Trigonal Pb4SnSe3Te2 from first principles

The starting structure is that of Pb4SnSe5 (R-3m), with 2/5 of the Se replaced by Te in one ordered arrangement.

Method
The geometry is from PBE (420 eV cutoff) under symmetry constraints. Single-point runs followed with the hybrid HSEsol and r2SCAN+rVV10. Values from the machine-learned potential MACE-MPA-0 follow a separate relaxation.

Computing times, on virtual CPUs of a shared Intel Xeon (Granite Rapids) server
Method | k-points | One run
PBE | 6×6×6 | 2.6 min on 2 CPUs
r2SCAN+rVV10 | 6×6×6 | 2.5 min on 2 CPUs
HSEsol | 3×3×3 | 3.9 min on 2 CPUs
MACE-MPA-0 | n/a | under 1 s on 1 CPU
One run is the wall time to compute the 10-atom cell from scratch, at fixed geometry with those k-points, plus any analysis of its bands, orbitals and charges, which differs between methods.

The HSEsol k-mesh misses a band edge, which was reached by a step of 0.10 eV along the PBE bands. Spin-orbit coupling is left out of the properties listed below, though the crystal holds Pb and Te.

Structure
The crystal is trigonal (R3m). Its primitive cell in extended XYZ format, in Å:
10
Lattice="-4.4711 0 0 2.2356 -3.8721 0 2.2356 1.2907 18.3036" pbc="T T T"
Se 0 0 16.596
Se 0 -2.581 13.057
Se 0 -2.581 1.625
Sn 0 -2.581 18.181
Te 2.236 -1.291 9.312
Te 0 0 5.354
Pb -2.236 -1.291 3.3
Pb 0 -2.581 7.268
Pb 0 0 11.233
Pb 2.236 -1.291 14.744

Sn has 6 Se at 3.03 to 3.12 Å.

Properties
Property | Method and value
Band gap (eV) | PBE gives 0.43, HSEsol gives 0.78, r2SCAN+rVV10 gives 0.64
Formation energy (eV/atom) | PBE gives −0.469, MACE-MPA-0 gives −0.480
Volume per atom (Å³) | PBE gives 31.69, MACE-MPA-0 gives 31.68
Bulk modulus (GPa) | MACE-MPA-0 gives 41
Harmonic-mean hole mass (m_e) | PBE gives 0.12

In PBE the gap is direct.

Stability
At 0 K, MACE-MPA-0 finds no imaginary vibration in a supercell of 40 atoms.